Relaxed structures: Co3Pt3Cu

In Co3Pt3Cu, every Pt atom was replaced by Ni, Ru or Ag. Each began in the structure of Co3Pt3Cu, and the atoms and the lattice relaxed within its symmetry.

Co3Pt3Cu (Cm), spin-polarized, relaxed in r2SCAN:
{"group": "Cm", "cell": {"a": 8.793, "b": 2.684, "c": 7.812, "beta": 94.6}, "sites": [["Co", "2a", 0.3604, 0.5, 0.4353], ["Co", "2a", 0.428, 0, 0.716], ["Co", "2a", 0.4973, 0.5, 0.9902], ["Cu", "2a", 0.2885, 0, 0.1475], ["Pt", "2a", 0.0658, 0.5, 0.2714], ["Pt", "2a", 0.1432, 0, 0.5705], ["Pt", "2a", 0.2169, 0.5, 0.8691]]}

Co3Ni3Cu (Cm), spin-polarized, relaxed in PBEsol:
{"group": "Cm", "cell": {"a": 8.189, "b": 2.451, "c": 7.379, "beta": 95.93}, "sites": [["Co", "2a", 0.002, 0, 0.9955], ["Co", "2a", 0.3579, 0.5, 0.4352], ["Co", "2a", 0.4286, 0, 0.7142], ["Cu", "2a", 0.2858, 0, 0.1431], ["Ni", "2a", 0.0686, 0.5, 0.2864], ["Ni", "2a", 0.1427, 0, 0.5708], ["Ni", "2a", 0.2144, 0.5, 0.8548]]}

Co3Ag3Cu (Cm), spin-polarized, relaxed in PBEsol:
{"group": "Cm", "cell": {"a": 9.713, "b": 2.718, "c": 7.134, "beta": 94.66}, "sites": [["Ag", "2a", 0.0721, 0.5, 0.7521], ["Ag", "2a", 0.1464, 0, 0.4347], ["Ag", "2a", 0.207, 0.5, 0.1103], ["Co", "2a", 0.3751, 0.5, 0.5466], ["Co", "2a", 0.4198, 0, 0.2917], ["Co", "2a", 0.4709, 0.5, 0.0416], ["Cu", "2a", 0.3087, 0, 0.823]]}

Co3Ni3Cu (Cm), held on the lattice of Co3Pt3Cu, spin-polarized, relaxed in r2SCAN:
{"group": "Cm", "cell": {"a": 8.769, "b": 2.684, "c": 7.834, "beta": 94.76}, "sites": [["Co", "2a", 0.0031, 0, 0.9879], ["Co", "2a", 0.3603, 0.5, 0.4406], ["Co", "2a", 0.4273, 0, 0.7176], ["Cu", "2a", 0.285, 0, 0.142], ["Ni", "2a", 0.0658, 0.5, 0.2913], ["Ni", "2a", 0.1424, 0, 0.5715], ["Ni", "2a", 0.2161, 0.5, 0.8492]]}

Co3Ni3Cu (Cm), held on the lattice of Co3Pt3Cu, spin-polarized, relaxed in PBEsol:
{"group": "Cm", "cell": {"a": 8.68, "b": 2.662, "c": 7.77, "beta": 94.68}, "sites": [["Co", "2a", 0.003, 0, 0.9903], ["Co", "2a", 0.3609, 0.5, 0.4422], ["Co", "2a", 0.4291, 0, 0.7143], ["Cu", "2a", 0.2849, 0, 0.1428], ["Ni", "2a", 0.0653, 0.5, 0.2879], ["Ni", "2a", 0.1434, 0, 0.57], ["Ni", "2a", 0.2135, 0.5, 0.8524]]}
